Computed properties of Hf2Ti2VN5 (Imm2)

Hf2Ti2VN5 was modelled from Zr2Ti2VN5 (Imm2; itself made from TiN by substitution) by replacing Zr by Hf.

We optimised the atoms and lattice with plane-wave PBEsol, keeping the symmetry. We then ran r2SCAN on the result. For comparison we relaxed it with the machine-learned potential SevenNet-l3i5.

Computing times, on virtual CPUs of a shared Intel Xeon (Granite Rapids) server
Method | k-points | One run
PBEsol | 11×11×11 | 2.2 min on 16 CPUs
r2SCAN | 11×11×11 | 4.4 min on 8 CPUs
SevenNet-l3i5 | n/a | 1 s on 1 CPU
One run is the wall time to compute the 10-atom cell from scratch, at fixed geometry with those k-points, plus any analysis of its bands, orbitals and charges, which differs between methods.

The density of states is a broadened average over interpolated bands, and can be 20% or more from the value at the Fermi level itself. The spins were started parallel, and another order may lie lower.

The crystal is orthorhombic (Imm2). Its primitive cell in POSCAR format:
Hf2Ti2VN5
1.0
-3.0552 0 0
0 4.3324 0
1.5276 -2.1662 -7.6117
N Ti V Hf
5 2 1 2
Direct
0.006 0.506 0.0119
0.5947 0.0947 0.1894
0.1995 0.6995 0.399
0.7999 0.2999 0.5998
0.4003 0.9003 0.8006
0.0021 0.0021 0.0042
0.7995 0.7995 0.5991
0.5988 0.5988 0.1976
0.1959 0.1959 0.3917
0.4033 0.4033 0.8067

Property | PBEsol | SevenNet-l3i5 | r2SCAN
Formation energy (eV/atom) | −1.708 | −1.612 | n/a
Spin moment per atom (μB) | 0.03 | n/a | 0.17
Volume per atom (Å³) | 10.08 | 10.37 | n/a
Bulk modulus (GPa) | n/a | 262 | n/a
Density of states within 0.4 eV of E_F (states/eV per atom) | 0.50 | n/a | 0.42

It has no band gap in PBEsol, and the states at the Fermi level are mainly V d and Ti d.

At 0 K, SevenNet-l3i5 finds no imaginary vibration in a supercell of 80 atoms.